Relaxed structures: Ga4Se3S

In Ga4Se3S, every Ga atom was replaced by Al or In. Each began in the structure of Ga4Se3S, and the atoms and the lattice relaxed within its symmetry.

Al4Se3S (P3m1), relaxed in rev-vdW-DF2 (Quantum ESPRESSO):
{"group": "P3m1", "cell": {"a": 3.717, "c": 16.317}, "sites": [["Al", "1b", "1/3", "2/3", 0.1736], ["Al", "1b", "1/3", "2/3", 0.3316], ["Al", "1c", "2/3", "1/3", 0.6654], ["Al", "1c", "2/3", "1/3", 0.8235], ["S", "1b", "1/3", "2/3", 0.6042], ["Se", "1b", "1/3", "2/3", 0.8964], ["Se", "1c", "2/3", "1/3", 0.1007], ["Se", "1c", "2/3", "1/3", 0.4045]]}

In4Se3S (P3m1), relaxed in rev-vdW-DF2 (Quantum ESPRESSO):
{"group": "P3m1", "cell": {"a": 4.012, "c": 16.775}, "sites": [["In", "1b", "1/3", "2/3", 0.1688], ["In", "1b", "1/3", "2/3", 0.3358], ["In", "1c", "2/3", "1/3", 0.6614], ["In", "1c", "2/3", "1/3", 0.8287], ["S", "1b", "1/3", "2/3", 0.5945], ["Se", "1b", "1/3", "2/3", 0.9066], ["Se", "1c", "2/3", "1/3", 0.0908], ["Se", "1c", "2/3", "1/3", 0.4135]]}

Al4Se3S (P3m1), held on the lattice of Ga4Se3S, relaxed in r2SCAN+D3(BJ) (VASP):
{"group": "P3m1", "cell": {"a": 3.71, "c": 15.928}, "sites": [["Al", "1b", "1/3", "2/3", 0.1721], ["Al", "1b", "1/3", "2/3", 0.333], ["Al", "1c", "2/3", "1/3", 0.664], ["Al", "1c", "2/3", "1/3", 0.8249], ["S", "1b", "1/3", "2/3", 0.6038], ["Se", "1b", "1/3", "2/3", 0.897], ["Se", "1c", "2/3", "1/3", 0.1001], ["Se", "1c", "2/3", "1/3", 0.4051]]}

Al4Se3S (P3m1), held on the lattice of Ga4Se3S, relaxed in rev-vdW-DF2 (Quantum ESPRESSO):
{"group": "P3m1", "cell": {"a": 3.743, "c": 15.958}, "sites": [["Al", "1b", "1/3", "2/3", 0.1722], ["Al", "1b", "1/3", "2/3", 0.3331], ["Al", "1c", "2/3", "1/3", 0.6639], ["Al", "1c", "2/3", "1/3", 0.8249], ["S", "1b", "1/3", "2/3", 0.6025], ["Se", "1b", "1/3", "2/3", 0.8983], ["Se", "1c", "2/3", "1/3", 0.0987], ["Se", "1c", "2/3", "1/3", 0.4065]]}
